Crystal record: NaLiMn2O3 (P212121)

The starting structure is that of Na2Mn2O3 (P212121), with the Na on one of its sites replaced by Li.

Method
VASP relaxed the atoms and the lattice in PBE+U, with PBE PAW potentials (Li_sv, O, Na_pv, Mn_pv), a 520 eV cutoff, Gaussian smearing of 0.05 eV, U = 3.9 eV on Mn d and 4×4×3 k-points along the computed cell's own vectors. r2SCAN was run once at that geometry, with no U, from the same starting spins. The spins are collinear and spin–orbit coupling is left out, so no moment has an orbital part. An atom's moment is the part within a sphere round it, so the atoms' moments needn't add up to the cell's. In a test, such moments on V to Ni lay typically 0.2 to 0.4 μB from measured ordered moments. In a test, a search of spin orders like the one below ended with antiparallel spins for three in four known antiferromagnets, and with parallel ones for seven in eight ferromagnets.

Computing times, on virtual CPUs of a shared server
Method | k-points | Work | Runs | Total CPU time
PBE+U (VASP) | 4×4×3 | 1 cell of 28 atoms, relaxed | 8 | 6.1 h
r2SCAN (VASP) | 4×4×3 | 1 cell of 28 atoms, fixed geometry | 1 | 83 min
A total includes any relaxation, mostly from another method's geometry, and further runs for band edges, spin states, other properties or references, whose cells and meshes can differ.

The PBE+U formation energy is against the pure elements, each relaxed by the same method but with no U on Mn. It includes the fitted corrections of Wang et al. (2021) that the Materials Project uses: −0.687 eV for each O and −1.668 eV for each Mn. In a test on known compounds, such values lay typically 0.05 eV per atom from measured enthalpies, and over 0.18 in one case of ten. It doesn't show whether the crystal is stable against other compounds.

Structure
The crystal is orthorhombic, P212121 (No. 19), with a = 6.325 Å, b = 6.372 Å, c = 8.852 Å. These and the sites are of the conventional cell, and the computed one has 28 atoms.

Element | Site | Position | Spin moment in PBE+U (μB) | Spin moment in r2SCAN (μB)
Li | 4a | 0.7708, 0.2433, 0.2274 | 0.00 | 0.00
O | 4a | 0.0041, 0.3038, 0.6607 | 0.00 | 0.00
O | 4a | 0.2484, 0.2507, 0.0000 | −0.03 | −0.05
O | 4a | 0.0049, 0.9815, 0.2299 | 0.02 | 0.04
Na | 4a | 0.0018, 0.0156, 0.5075 | 0.00 | 0.00
Mn | 4a | 0.2223, 0.2446, 0.2367 | 4.50 | 4.35
Mn | 4a | 0.4977, 0.4674, 0.0050 | −4.49 | −4.34

Results
Property | Method and value
Net spin moment of the 28-atom cell | PBE+U gives 0.00 μB, r2SCAN gives 0.00 μB
Formation energy | PBE+U gives −1.888 eV/atom
Volume | PBE+U gives 12.74 Å³ per atom

In PBE+U the state given has antiparallel spins that cancel, and a gap at the computed k-points. Its spins started with sizes of 5 μB on Mn. The crystal was first relaxed from a start with parallel spins, and two other patterns of signs were then tried at that geometry. The lower lay 118 meV per atom of Mn below the first state, so it was relaxed in its turn and is the one given. The first had parallel spins, with a net moment of 40.00 μB for this cell. An order that wasn't tried may lie lower. The relaxation kept the symmetry of the atoms and their starting spins. Any distortions of under 0.02 Å were then averaged out.